Relaxed structures: Sn2Ge3Si3

Biaxial strain was applied to Sn2Ge3Si3 in the (001) plane. Positive strain is tensile. Indices refer to the conventional cell of the ordered crystal (Pm). On the hexagonal axes of the simpler crystal in which Si and Ge aren't told apart, (001) is of the type {0001}. The atoms and the rest of the lattice relaxed, so that the only stress is the imposed one.

Sn2Ge3Si3 (Pm), -2.4% biaxial strain in the (001) plane, relaxed in r2SCAN (VASP):
{"group": "Pm", "cell": {"a": 6.944, "b": 4.007, "c": 7.182, "beta": 108.76}, "sites": [["Ge", "1a", 0.5085, 0, 0.5245], ["Ge", "1a", 0.992, 0, 0.9871], ["Ge", "1b", 0.1264, 0.5, 0.8695], ["Si", "1a", 0.6219, 0, 0.8753], ["Si", "1b", 0.0054, 0.5, 0.518], ["Si", "1b", 0.498, 0.5, 0.9841], ["Sn", "1a", 0.1226, 0, 0.3737], ["Sn", "1b", 0.6251, 0.5, 0.3678]]}

Sn2Ge3Si3 (Pm), -2.4% biaxial strain in the (001) plane, relaxed in PBE (VASP):
{"group": "Pm", "cell": {"a": 7.009, "b": 4.05, "c": 7.257, "beta": 108.7}, "sites": [["Ge", "1a", 0.5081, 0, 0.5246], ["Ge", "1a", 0.9916, 0, 0.9866], ["Ge", "1b", 0.1275, 0.5, 0.8694], ["Si", "1a", 0.6214, 0, 0.8754], ["Si", "1b", 0.0059, 0.5, 0.5186], ["Si", "1b", 0.4989, 0.5, 0.9841], ["Sn", "1a", 0.1213, 0, 0.3736], ["Sn", "1b", 0.6254, 0.5, 0.3678]]}

Sn2Ge3Si3 (Pm), -1.2% biaxial strain in the (001) plane, relaxed in r2SCAN (VASP):
{"group": "Pm", "cell": {"a": 7.03, "b": 4.056, "c": 7.157, "beta": 109.06}, "sites": [["Ge", "1a", 0.5073, 0, 0.5222], ["Ge", "1a", 0.9914, 0, 0.986], ["Ge", "1b", 0.1271, 0.5, 0.8707], ["Si", "1a", 0.622, 0, 0.8755], ["Si", "1b", 0.0052, 0.5, 0.5169], ["Si", "1b", 0.4982, 0.5, 0.9836], ["Sn", "1a", 0.1227, 0, 0.3752], ["Sn", "1b", 0.6261, 0.5, 0.3698]]}

Sn2Ge3Si3 (Pm), -1.2% biaxial strain in the (001) plane, relaxed in PBE (VASP):
{"group": "Pm", "cell": {"a": 7.095, "b": 4.1, "c": 7.233, "beta": 108.99}, "sites": [["Ge", "1a", 0.5071, 0, 0.5226], ["Ge", "1a", 0.9912, 0, 0.9856], ["Ge", "1b", 0.128, 0.5, 0.8704], ["Si", "1a", 0.6215, 0, 0.8758], ["Si", "1b", 0.0056, 0.5, 0.5173], ["Si", "1b", 0.4989, 0.5, 0.9836], ["Sn", "1a", 0.1215, 0, 0.375], ["Sn", "1b", 0.6262, 0.5, 0.3696]]}

Sn2Ge3Si3 (Pm), +1.2% biaxial strain in the (001) plane, relaxed in r2SCAN (VASP):
{"group": "Pm", "cell": {"a": 7.112, "b": 4.155, "c": 7.2, "beta": 109.66}, "sites": [["Ge", "1a", 0.5178, 0, 0.5052], ["Ge", "1a", 0.9842, 0, 0.9906], ["Ge", "1b", 0.8731, 0.5, 0.1283], ["Si", "1a", 0.8757, 0, 0.6221], ["Si", "1b", 0.515, 0.5, 0.0047], ["Si", "1b", 0.9827, 0.5, 0.4986], ["Sn", "1a", 0.3782, 0, 0.1228], ["Sn", "1b", 0.3734, 0.5, 0.6277]]}

Sn2Ge3Si3 (Pm), +1.2% biaxial strain in the (001) plane, relaxed in PBE (VASP):
{"group": "Pm", "cell": {"a": 7.174, "b": 4.2, "c": 7.267, "beta": 109.64}, "sites": [["Ge", "1a", 0.5185, 0, 0.5058], ["Ge", "1a", 0.9828, 0, 0.9894], ["Ge", "1b", 0.8736, 0.5, 0.1287], ["Si", "1a", 0.8771, 0, 0.6218], ["Si", "1b", 0.5151, 0.5, 0.0052], ["Si", "1b", 0.9818, 0.5, 0.4988], ["Sn", "1a", 0.3781, 0, 0.1222], ["Sn", "1b", 0.373, 0.5, 0.6281]]}

Sn2Ge3Si3 (Pm), +2.4% biaxial strain in the (001) plane, relaxed in r2SCAN (VASP):
{"group": "Pm", "cell": {"a": 7.088, "b": 4.204, "c": 7.286, "beta": 109.98}, "sites": [["Ge", "1a", 0.5162, 0, 0.5048], ["Ge", "1a", 0.9826, 0, 0.9898], ["Ge", "1b", 0.8744, 0.5, 0.1287], ["Si", "1a", 0.8766, 0, 0.6222], ["Si", "1b", 0.5139, 0.5, 0.0046], ["Si", "1b", 0.9818, 0.5, 0.4984], ["Sn", "1a", 0.3795, 0, 0.123], ["Sn", "1b", 0.375, 0.5, 0.6284]]}

Sn2Ge3Si3 (Pm), +2.4% biaxial strain in the (001) plane, relaxed in PBE (VASP):
{"group": "Pm", "cell": {"a": 7.156, "b": 4.249, "c": 7.354, "beta": 110.01}, "sites": [["Ge", "1a", 0.5169, 0, 0.5055], ["Ge", "1a", 0.9815, 0, 0.9888], ["Ge", "1b", 0.875, 0.5, 0.1289], ["Si", "1a", 0.8778, 0, 0.6216], ["Si", "1b", 0.5141, 0.5, 0.0053], ["Si", "1b", 0.981, 0.5, 0.4987], ["Sn", "1a", 0.3793, 0, 0.1224], ["Sn", "1b", 0.3745, 0.5, 0.6288]]}

Sn2Ge3Si3 (Pm), +2.4% biaxial strain in the (001) plane, other dimensions held, relaxed in r2SCAN (VASP):
{"group": "Pm", "cell": {"a": 7.153, "b": 4.204, "c": 7.286, "beta": 109.78}, "sites": [["Ge", "1a", 0.517, 0, 0.5051], ["Ge", "1a", 0.984, 0, 0.9902], ["Ge", "1b", 0.8731, 0.5, 0.1281], ["Si", "1a", 0.8754, 0, 0.6219], ["Si", "1b", 0.5145, 0.5, 0.0048], ["Si", "1b", 0.9828, 0.5, 0.4986], ["Sn", "1a", 0.3789, 0, 0.123], ["Sn", "1b", 0.3744, 0.5, 0.6282]]}

Sn2Ge3Si3 (Pm), +2.4% biaxial strain in the (001) plane, other dimensions held, relaxed in PBE (VASP):
{"group": "Pm", "cell": {"a": 7.219, "b": 4.249, "c": 7.354, "beta": 109.68}, "sites": [["Ge", "1a", 0.5179, 0, 0.5059], ["Ge", "1a", 0.9825, 0, 0.989], ["Ge", "1b", 0.8738, 0.5, 0.1284], ["Si", "1a", 0.8771, 0, 0.6215], ["Si", "1b", 0.5146, 0.5, 0.0054], ["Si", "1b", 0.9815, 0.5, 0.4987], ["Sn", "1a", 0.3788, 0, 0.1225], ["Sn", "1b", 0.3737, 0.5, 0.6287]]}
